Relaxed structures: Zr3S

Films of Zr3S with (010) faces were cut to different thicknesses. Each has the bulk's composition, and bare surfaces. The in-plane lattice was held at the bulk's, and all atoms relaxed.

The (010) surface of Zr3S (Cmcm), 5.0 Å film, relaxed in r2SCAN:
8
Lattice="8.4645 0 0 0 3.635 0 0 0 16.8945" pbc="T T F"
Zr 2.116 0 6.684
Zr 4.579 1.817 7.335
Zr 8.117 1.817 7.335
S 6.348 0 8.349
S 2.116 1.817 8.546
Zr 0.347 0 9.56
Zr 3.885 0 9.56
Zr 6.348 1.817 10.211

The (010) surface of Zr3S (Cmcm), 5.0 Å film, relaxed in PBEsol:
8
Lattice="8.3658 0 0 0 3.5965 0 0 0 16.8945" pbc="T T F"
Zr 2.091 0 6.697
Zr 4.584 1.798 7.338
Zr 7.964 1.798 7.338
S 6.274 0 8.411
S 2.091 1.798 8.484
Zr 0.401 0 9.557
Zr 3.782 0 9.557
Zr 6.274 1.798 10.198

The (010) surface of Zr3S (Cmcm), 10.0 Å film, relaxed in r2SCAN:
16
Lattice="8.4645 0 0 0 3.635 0 0 0 21.8975" pbc="T T F"
Zr 2.116 0 6.626
Zr 4.531 1.817 7.242
Zr 8.166 1.817 7.242
S 6.348 0 8.271
S 2.116 1.817 8.564
Zr 0.422 0 9.485
Zr 3.81 0 9.485
Zr 6.348 1.817 10.4
Zr 2.116 1.817 11.497
Zr 4.654 0 12.413
Zr 8.042 0 12.413
S 6.348 1.817 13.333
S 2.116 0 13.626
Zr 0.299 1.817 14.656
Zr 3.934 1.817 14.656
Zr 6.348 0 15.272

The (010) surface of Zr3S (Cmcm), 10.0 Å film, relaxed in PBEsol:
16
Lattice="8.3658 0 0 0 3.5965 0 0 0 21.8975" pbc="T T F"
Zr 2.091 0 6.724
Zr 4.59 1.798 7.275
Zr 7.958 1.798 7.275
S 6.274 0 8.404
S 2.091 1.798 8.598
Zr 0.415 0 9.5
Zr 3.768 0 9.5
Zr 6.274 1.798 10.432
Zr 2.091 1.798 11.465
Zr 4.598 0 12.398
Zr 7.951 0 12.398
S 6.274 1.798 13.3
S 2.091 0 13.494
Zr 0.407 1.798 14.622
Zr 3.776 1.798 14.622
Zr 6.274 0 15.174

The (010) surface of Zr3S (Cmcm), 15.0 Å film, relaxed in r2SCAN:
24
Lattice="8.4645 0 0 0 3.635 0 0 0 26.9006" pbc="T T F"
Zr 2.116 0 6.57
Zr 4.53 1.817 7.198
Zr 8.167 1.817 7.198
S 6.348 0 8.207
S 2.116 1.817 8.52
Zr 0.412 0 9.45
Zr 3.821 0 9.45
Zr 6.348 1.817 10.336
Zr 2.116 1.817 11.466
Zr 4.636 0 12.337
Zr 8.061 0 12.337
S 6.348 1.817 13.265
S 2.116 0 13.635
Zr 0.404 1.817 14.563
Zr 3.828 1.817 14.563
Zr 6.348 0 15.435
Zr 2.116 0 16.565
Zr 4.644 1.817 17.451
Zr 8.053 1.817 17.451
S 6.348 0 18.38
S 2.116 1.817 18.693
Zr 0.298 0 19.702
Zr 3.934 0 19.702
Zr 6.348 1.817 20.33

The (010) surface of Zr3S (Cmcm), 15.0 Å film, relaxed in PBEsol:
24
Lattice="8.3658 0 0 0 3.5965 0 0 0 26.9006" pbc="T T F"
Zr 2.091 0 6.703
Zr 4.572 1.798 7.28
Zr 7.977 1.798 7.28
S 6.274 0 8.379
S 2.091 1.798 8.587
Zr 0.415 0 9.508
Zr 3.768 0 9.508
Zr 6.274 1.798 10.402
Zr 2.091 1.798 11.471
Zr 4.593 0 12.365
Zr 7.955 0 12.365
S 6.274 1.798 13.291
S 2.091 0 13.61
Zr 0.411 1.798 14.536
Zr 3.772 1.798 14.536
Zr 6.274 0 15.43
Zr 2.091 0 16.498
Zr 4.598 1.798 17.392
Zr 7.951 1.798 17.392
S 6.274 0 18.314
S 2.091 1.798 18.522
Zr 0.389 0 19.62
Zr 3.794 0 19.62
Zr 6.274 1.798 20.198
